Relaxed structures: Ti2GaC

In Ti2GaC, every Ga atom was replaced by Al, Zn or In. Each began in the structure of Ti2GaC, and the atoms and the lattice relaxed within its symmetry.

Ti2AlC (R3m), relaxed in r2SCAN:
{"group": "R3m", "cell": {"a": 3.049, "c": 20.659}, "sites": [["Al", "3a", 0, 0, 0.4415], ["C", "3a", 0, 0, 0.6088], ["Ti", "3a", 0, 0, 0.2193], ["Ti", "3a", 0, 0, 0.9969]]}

Ti2AlC (R3m), relaxed in PBEsol:
{"group": "R3m", "cell": {"a": 3.032, "c": 20.525}, "sites": [["Al", "3a", 0, 0, 0.4416], ["C", "3a", 0, 0, 0.6088], ["Ti", "3a", 0, 0, 0.2194], ["Ti", "3a", 0, 0, 0.9969]]}

Ti2InC (R3m), relaxed in r2SCAN:
{"group": "R3m", "cell": {"a": 3.126, "c": 21.313}, "sites": [["C", "3a", 0, 0, 0.6091], ["In", "3a", 0, 0, 0.4414], ["Ti", "3a", 0, 0, 0.2225], ["Ti", "3a", 0, 0, 0.9936]]}

Ti2InC (R3m), relaxed in PBEsol:
{"group": "R3m", "cell": {"a": 3.103, "c": 21.138}, "sites": [["C", "3a", 0, 0, 0.609], ["In", "3a", 0, 0, 0.4414], ["Ti", "3a", 0, 0, 0.2224], ["Ti", "3a", 0, 0, 0.9937]]}

Ti2AlC (R3m), held on the lattice of Ti2GaC, relaxed in r2SCAN:
{"group": "R3m", "cell": {"a": 3.059, "c": 20.192}, "sites": [["Al", "3a", 0, 0, 0.5585], ["C", "3a", 0, 0, 0.3911], ["Ti", "3a", 0, 0, 0.0025], ["Ti", "3a", 0, 0, 0.7813]]}

Ti2AlC (R3m), held on the lattice of Ti2GaC, relaxed in PBEsol:
{"group": "R3m", "cell": {"a": 3.037, "c": 20.065}, "sites": [["Al", "3a", 0, 0, 0.4416], ["C", "3a", 0, 0, 0.6088], ["Ti", "3a", 0, 0, 0.2187], ["Ti", "3a", 0, 0, 0.9975]]}
